Trigonal CoSnCl6 from first principles

The starting structure is that of FeCl3 (R-3), with Fe replaced by equal parts of Co and Sn in one ordered arrangement.

Method
rev-vdW-DF2: plane-wave DFT (VASP), gave the structure

Computing times, on virtual CPUs of a shared server
Method | k-points | One run
rev-vdW-DF2 (VASP) | 7×7×7 | 3.4 min on 16 CPUs
One run is the wall time to compute the 8-atom cell from scratch, at fixed geometry with those k-points, plus any analysis of its bands, orbitals and charges, which differs between methods.

The density of states is a broadened average over interpolated bands, and can be 20% or more from the value at the Fermi level itself. rev-vdW-DF2 often misses the gap of magnetic compounds like this one. The spins were started parallel, and another order may lie lower. The k-mesh alone can make changes of about 3% in the density of states, so its trend here is hardly resolved.

Structure
{"space_group": "R3 (No. 146, hexagonal axes)", "abc_angstrom": [6.192, 6.192, 17.34], "angles": [90, 90, 120], "sites": [["Cl", "9b", 0.008, 0.6535, 0.0801], ["Cl", "9b", 0.0131, 0.3237, 0.2532], ["Co", "3a", 0, 0, 0.3335], ["Sn", "3a", 0, 0, 0.6665]]}

Properties
Method | Formation energy (eV/atom) | Spin moment per atom (μB) | Volume per atom (Å³) | Density of states at E_F (states/eV per atom)
rev-vdW-DF2 | −0.933 | 0.37 | 23.99 | 0.82

It has no band gap in rev-vdW-DF2, and the states at the Fermi level are mainly Co d.